Computed properties of Ba2La4S5O3 (Cm)

Ba2La4S5O3 was built from BaLa2O4 (Fd-3m) by replacing 62.5% of the O by S in an ordered pattern.

How was it computed?
The geometry is from r2SCAN (our DFT code, 500 eV cutoff) under symmetry constraints. Single-point runs followed with the hybrid HSE06 (VASP).

Computing times, on virtual CPUs of a shared AMD EPYC server
Method | k-points | One run
r2SCAN (our DFT code) | 5×5×5 | 2.1 min on 2 CPUs
r2SCAN+D4 (our DFT code) | 5×5×5 | 2.4 min on 1 CPU
mTASK (VASP) | 5×5×5 | not given
ωB97X (VASP) | 3×3×3 | not given
HSE06 (VASP) | 3×3×3 | not given
One run is the wall time to compute the 14-atom cell from scratch, at fixed geometry with those k-points, plus any analysis of its bands, orbitals and charges, which differs between methods.

An atom moved by 1.1 Å as the cell relaxed, so its bonds may not be those that it was built with. The formation energy's elemental references include the S8 molecule.

Where are the atoms?
The crystal is monoclinic (Cm). Its primitive cell in POSCAR format:
Ba2La4S5O3
1.0
-0.1362 5.7631 5.3282
6.0824 -0.4555 5.6529
5.627 5.627 0
S O Ba La
5 3 2 4
Direct
0.855 0.8494 0.9168
0.4017 0.3907 0.3401
0.3375 0.9064 0.8781
0.855 0.8494 0.3788
0.4017 0.3907 0.8675
0.9811 0.3427 0.3381
0.3156 0.9984 0.343
0.9096 0.2537 0.9183
0.7317 0.6148 0.8267
0.5083 0.6438 0.4239
0.1056 0.1401 0.14
0.6221 0.1208 0.1285
0.1056 0.1401 0.6144
0.1195 0.609 0.1358

What is known of its stability?
At 0 K, r2SCAN finds it unstable, with imaginary vibration at the zone centre (down to 27i cm⁻¹).

What does the calculation predict?
Method | Band gap (eV) | Formation energy (eV/atom) | Volume per atom (Å³) | Harmonic-mean electron mass (m_e)
r2SCAN | 2.73 | −2.783 | 27.40 | 0.651
HSE06 | 3.32 | n/a | n/a | n/a

In r2SCAN the gap is indirect; the valence edge is mainly S p; the conduction edge is mainly La d and Ba d. ωB97X typically makes a semiconductor's gap 4.2 eV too wide. The hybrid ωB97X in the program VASP disagrees on the band gap, giving 7.92 eV. mTASK in the program VASP disagrees on the band gap, giving 4.17 eV.